Relaxed structures: CuBSSe

In CuBSSe, a fraction x of the Se atoms was replaced by Te. Every composition used one cell of 8 atoms with 2 of these sites, and the atoms and the lattice relaxed.

CuBSSe (I212121), relaxed in HSE06 (our DFT code):
{"group": "I2_12_12_1", "cell": {"a": 5.075, "b": 5.283, "c": 9.254}, "sites": [["B", "4c", 0, 0.25, 0.1182], ["Cu", "4c", 0, 0.25, 0.6087], ["S", "4b", 0.25, 0.4355, 0], ["Se", "4a", 0.2044, 0, 0.25]]}

CuBSSe (I212121), relaxed in PBEsol (our DFT code):
{"group": "I2_12_12_1", "cell": {"a": 4.975, "b": 5.194, "c": 9.33}, "sites": [["B", "4c", 0, 0.25, 0.1183], ["Cu", "4c", 0, 0.25, 0.6064], ["S", "4b", 0.25, 0.4421, 0], ["Se", "4a", 0.2117, 0, 0.25]]}

CuBSSe (I212121), relaxed in SOGGA (VASP):
{"group": "I2_12_12_1", "cell": {"a": 4.956, "b": 5.192, "c": 9.282}, "sites": [["B", "4c", 0, 0.25, 0.1184], ["Cu", "4c", 0, 0.25, 0.6053], ["S", "4b", 0.25, 0.4412, 0], ["Se", "4a", 0.2121, 0, 0.25]]}

CuBSSe (I212121), relaxed in HSE03+SOC (our DFT code):
{"group": "I2_12_12_1", "cell": {"a": 5.076, "b": 5.285, "c": 9.267}, "sites": [["B", "4c", 0, 0.25, 0.1181], ["Cu", "4c", 0, 0.25, 0.6088], ["S", "4b", 0.25, 0.4356, 0], ["Se", "4a", 0.2045, 0, 0.25]]}

Cu2B2S2TeSe (C2), relaxed in PBEsol (our DFT code):
{"group": "C2", "cell": {"a": 10.831, "b": 5.019, "c": 5.375, "beta": 118.35}, "sites": [["B", "4c", 0.1358, 0.7613, 0.8971], ["Cu", "4c", 0.1525, 0.2337, 0.3932], ["S", "4c", 0.2492, 0.5037, 0.1871], ["Se", "2a", 0, 0.9708, 0], ["Te", "2b", 0, 0.5317, 0.5]]}

Cu2B2S2TeSe (C2), relaxed in r2SCAN (our DFT code):
{"group": "C2", "cell": {"a": 10.88, "b": 5.088, "c": 5.421, "beta": 118.44}, "sites": [["B", "4c", 0.1362, 0.761, 0.8968], ["Cu", "4c", 0.1498, 0.2344, 0.3905], ["S", "4c", 0.2493, 0.5041, 0.1858], ["Se", "2a", 0, 0.9676, 0], ["Te", "2b", 0, 0.5335, 0.5]]}

Cu2B2S2TeSe (C2), relaxed in SOGGA (VASP):
{"group": "C2", "cell": {"a": 10.774, "b": 4.995, "c": 5.378, "beta": 118.47}, "sites": [["B", "4c", 0.1357, 0.7618, 0.8974], ["Cu", "4c", 0.1544, 0.2327, 0.3956], ["S", "4c", 0.2489, 0.5037, 0.1858], ["Se", "2a", 0, 0.9723, 0], ["Te", "2b", 0, 0.5312, 0.5]]}

Cu2B2S2TeSe (C2), relaxed in HSE03+SOC (our DFT code):
{"group": "C2", "cell": {"a": 10.793, "b": 5.131, "c": 5.482, "beta": 118.83}, "sites": [["B", "4c", 0.1364, 0.761, 0.8969], ["Cu", "4c", 0.1492, 0.233, 0.3898], ["S", "4c", 0.2493, 0.505, 0.1801], ["Se", "2a", 0, 0.963, 0], ["Te", "2b", 0, 0.5388, 0.5]]}

CuBSTe (I212121), relaxed in PBEsol (our DFT code):
{"group": "I2_12_12_1", "cell": {"a": 5.061, "b": 5.547, "c": 9.745}, "sites": [["B", "4c", 0, 0.25, 0.1093], ["Cu", "4c", 0, 0.25, 0.5895], ["S", "4b", 0.25, 0.4338, 0], ["Te", "4a", 0.2265, 0, 0.25]]}

CuBSTe (I212121), relaxed in r2SCAN (our DFT code):
{"group": "I2_12_12_1", "cell": {"a": 5.147, "b": 5.597, "c": 9.781}, "sites": [["B", "4c", 0, 0.25, 0.1087], ["Cu", "4c", 0, 0.25, 0.5937], ["S", "4b", 0.25, 0.4321, 0], ["Te", "4a", 0.2235, 0, 0.25]]}

CuBSTe (I212121), relaxed in SOGGA (VASP):
{"group": "I2_12_12_1", "cell": {"a": 5.031, "b": 5.552, "c": 9.68}, "sites": [["B", "4c", 0, 0.25, 0.1094], ["Cu", "4c", 0, 0.25, 0.5871], ["S", "4b", 0.25, 0.4327, 0], ["Te", "4a", 0.228, 0, 0.25]]}

CuBSTe (I212121), relaxed in HSE03+SOC (our DFT code):
{"group": "I2_12_12_1", "cell": {"a": 5.187, "b": 5.665, "c": 9.664}, "sites": [["B", "4c", 0, 0.25, 0.1085], ["Cu", "4c", 0, 0.25, 0.5941], ["S", "4b", 0.25, 0.4263, 0], ["Te", "4a", 0.2187, 0, 0.25]]}
